Computed properties of Mo3SiC (Cmcm)

Mo3SiC was derived from Ta3SiC (Cmcm) by replacing Ta by Mo.

We optimised the atoms and lattice with plane-wave PBEsol in our DFT code, keeping the symmetry. We then ran the hybrid HSE06 (our DFT code) on the result. For comparison we relaxed it with the machine-learned potential PET-OMAD-S.

Computing times, on virtual CPUs of a shared AMD EPYC server
Method | k-points | One run
PBEsol (our DFT code) | 11×11×4 | 50 s on 1 CPU
r2SCAN (GPAW) | 11×11×4 | not given
r2SCAN-L (VASP) | 11×11×4 | not given
HSE06 (our DFT code) | 10×10×4 | 49 s on 8 CPUs
PET-OMAD-S | n/a | under 1 s on 1 CPU
One run is the wall time to compute the 10-atom cell from scratch, at fixed geometry with those k-points, plus any analysis of its bands, orbitals and charges, which differs between methods.

PBEsol: This metal's phonons change too much with the k-mesh or smearing to give. The formation energy's elemental references include diamond-cubic C. HSE06 tends to make a metal's bands too wide and its moments too large, so a GGA is often nearer to measurement. The density of states is a broadened average over interpolated bands, and can be 20% or more from the value at the Fermi level itself.

The crystal is orthorhombic (Cmcm). Its primitive cell in POSCAR format:
Mo3SiC
1.0
1.5731 -5.1139 0
1.5731 5.1139 0
0 0 7.9481
C Si Mo
2 2 6
Direct
0 0 0
0 0 0.5
0.2538 0.7462 0.25
0.7462 0.2538 0.75
0.9401 0.0599 0.25
0.0599 0.9401 0.75
0.6329 0.3671 0.0537
0.3671 0.6329 0.9463
0.3671 0.6329 0.5537
0.6329 0.3671 0.4463

Method | Formation energy (eV/atom) | Volume per atom (Å³) | Density of states at E_F (states/eV per atom)
PBEsol | −0.272 | 12.79 | 0.69
HSE06 | n/a | n/a | 0.49
PET-OMAD-S | −0.294 | 12.81 | n/a

It has no band gap in PBEsol, and the states at the Fermi level are mainly Mo d. It has none in HSE06 either.

At 0 K, PBEsol finds it unstable against strain.